Relaxed structures: NiO

The amount of Cu in NiO was varied, by putting it in place of one Ni atom in cells of 32, 16 and 8 atoms. In each cell the atoms and the lattice relaxed.

Cu substituting for Ni in NiO (Fm-3m), 6.25% Cu, spin-polarized, not the ground state, relaxed in PBE (VASP):
{"group": "Im-3m", "cell": {"a": 8.427}, "sites": [["Cu", "2a", 0, 0, 0], ["Ni", "6b", 0, 0, 0.5], ["Ni", "24h", 0, 0.2499, 0.2499], ["O", "8c", 0.25, 0.25, 0.25], ["O", "12d", 0, 0.25, 0.5], ["O", "12e", 0, 0, 0.2584]]}

Cu substituting for Ni in NiO (Fm-3m), 12.5% Cu, spin-polarized, not the ground state, relaxed in PBE (VASP):
{"group": "Fm-3m", "cell": {"a": 8.431}, "sites": [["Cu", "4a", 0, 0, 0], ["Ni", "4b", 0, 0, 0.5], ["Ni", "24d", 0, 0.25, 0.25], ["O", "8c", 0.25, 0.25, 0.25], ["O", "24e", 0, 0, 0.2579]]}

Cu substituting for Ni in NiO (Fm-3m), 25% Cu, spin-polarized, not the ground state, relaxed in PBE (VASP):
{"group": "Pm-3m", "cell": {"a": 4.223}, "sites": [["Cu", "1a", 0, 0, 0], ["Ni", "3c", 0, 0.5, 0.5], ["O", "1b", 0.5, 0.5, 0.5], ["O", "3d", 0, 0, 0.5]]}
